Relaxed structures: HfSn2SiO8

In HfSn2SiO8, every Sn atom was replaced by Ge or Zr. Each began in the structure of HfSn2SiO8, and the atoms and the lattice relaxed within its symmetry.

HfGe2SiO8 (Pm), held on the lattice of HfSn2SiO8, relaxed in PBEsol:
{"group": "Pm", "cell": {"a": 4.626, "b": 3.096, "c": 9.346, "beta": 91.22}, "sites": [["Ge", "1a", 0.002, 0, 0.5092], ["Ge", "1b", 0.5017, 0.5, 0.2639], ["Hf", "1a", 0.0004, 0, 0.9894], ["O", "1a", 0.3082, 0, 0.3567], ["O", "1a", 0.3229, 0, 0.8262], ["O", "1a", 0.6779, 0, 0.1679], ["O", "1a", 0.6886, 0, 0.6508], ["O", "1b", 0.1948, 0.5, 0.0981], ["O", "1b", 0.2089, 0.5, 0.6037], ["O", "1b", 0.7726, 0.5, 0.8817], ["O", "1b", 0.8194, 0.5, 0.4131], ["Si", "1b", 0.5028, 0.5, 0.7392]]}
